Te5Se3 (Pm-3m)

Te5Se3 was built from Te (Pmc21) by replacing 37.5% of the Te by Se in an ordered pattern.

Structure relaxed by PBEsol in the program VASP. Relaxed separately: the machine-learned potential PET-OMAD-S.

Computing times, on virtual CPUs of a shared server
Method | k-points | One run
PBEsol (VASP) | 6×6×6 | 58 s on 1 CPU
PET-OMAD-S | n/a | under 1 s on 1 CPU
One run is the wall time to compute the 8-atom cell from scratch, at fixed geometry with those k-points, plus any analysis of its bands, orbitals and charges, which differs between methods.

A machine-learned potential finds that this structure, once disturbed, distorts and gains at least 30 meV per atom. The density of states is a broadened average over interpolated bands, and can be 20% or more from the value at the Fermi level itself. PBEsol: This metal's shear constants change too much with the k-mesh or smearing to give.

Cubic, Pm-3m (No. 221), with a = 6.043 Å
Se 3c (0, 1/2, 1/2)
Te 1b (1/2, 1/2, 1/2), 3d (0, 0, 1/2), 1a (0, 0, 0)

Formation energy (eV/atom): PBEsol gives 0.050, PET-OMAD-S gives 0.026
Volume per atom (Å³): PBEsol gives 27.59, PET-OMAD-S gives 27.40
Bulk modulus (GPa): PBEsol gives 66, PET-OMAD-S gives 70
Density of states within 0.4 eV of E_F (states/eV per atom): PBEsol gives 0.56

It has no band gap in PBEsol, and the states at the Fermi level are mainly Te p and Se p.

At 0 K, PBEsol finds no imaginary vibration at the zone centre, though PET-OMAD-S finds it unstable, with imaginary vibration in a supercell of 64 atoms (down to 32i cm⁻¹). In PBEsol it is unstable against its elements.